Relaxed structures: SiGe

Biaxial strain was applied to SiGe in the (001) plane. Positive strain is tensile. Indices refer to the conventional cell of the ordered crystal (P2/c). On the tetragonal axes of the simpler crystal in which Ge and Si aren't told apart, (001) is of the type {110}. The atoms and the rest of the lattice relaxed, so that the only stress is the imposed one.

SiGe (P2/c), +1.5% biaxial strain in the (001) plane, relaxed in PBE (GPAW):
{"group": "P2/c", "cell": {"a": 2.814, "b": 7.227, "c": 3.765, "beta": 112.09}, "sites": [["Ge", "2e", 0, 0.3622, 0.25], ["Si", "2f", 0.5, 0.1113, 0.75]]}

SiGe (P2/c), +3% biaxial strain in the (001) plane, relaxed in PBE (GPAW):
{"group": "P2/c", "cell": {"a": 2.855, "b": 7.333, "c": 3.745, "beta": 112.4}, "sites": [["Ge", "2e", 0, 0.3606, 0.25], ["Si", "2f", 0.5, 0.1103, 0.75]]}

SiGe (P2/c), +4.5% biaxial strain in the (001) plane, relaxed in PBE (GPAW):
{"group": "P2/c", "cell": {"a": 2.897, "b": 7.44, "c": 3.723, "beta": 112.79}, "sites": [["Ge", "2e", 0, 0.3586, 0.25], ["Si", "2f", 0.5, 0.1089, 0.75]]}

SiGe (P2/c), +4.5% biaxial strain in the (001) plane, other dimensions held, relaxed in PBE (GPAW):
{"group": "P2/c", "cell": {"a": 2.897, "b": 7.44, "c": 3.804, "beta": 112.6}, "sites": [["Ge", "2e", 0, 0.3584, 0.25], ["Si", "2f", 0.5, 0.109, 0.75]]}
